Relaxed structures: NaNbO3

Films of NaNbO3 with (11-20) faces were cut to different thicknesses. Each has the bulk's composition, and bare surfaces. Indices refer to the conventional cell of the ordered crystal (R3c). The in-plane lattice was held at the bulk's, and all atoms relaxed.

The (11-20) surface of NaNbO3 (R3c), 8.2 Å film, relaxed in PBEsol (Quantum ESPRESSO):
30
Lattice="7.8218 0.001 0 -0.0984 5.5644 0 0 0 20.9093" pbc="T T F"
O 2.025 1.686 6.026
O 5.776 5.25 7.024
Na 7.71 4.017 7.502
Na 3.927 4.009 7.641
Nb 1.965 1.324 7.723
O 7.758 1.626 7.797
O 3.997 1.609 7.918
Nb 5.889 1.157 8.028
O 1.862 5.087 8.296
O 5.904 3.188 8.96
O 1.921 2.63 9.241
O 5.95 0.475 9.762
Na 3.946 1.601 10.44
Nb 1.95 4.151 10.379
O 3.893 4.355 10.37
Na 0.036 1.601 10.469
Nb 5.861 4.151 10.531
O -0.018 4.355 10.539
O 2.039 0.475 11.147
O 5.832 2.631 11.668
O 1.994 3.187 11.949
O 5.773 5.087 12.614
Nb 1.978 1.157 12.881
O 0.086 1.608 12.992
O 3.847 1.625 13.113
Nb 5.876 1.325 13.187
Na 0.016 4.009 13.268
Na 3.799 4.016 13.408
O 1.865 5.25 13.886
O 5.936 1.686 14.884
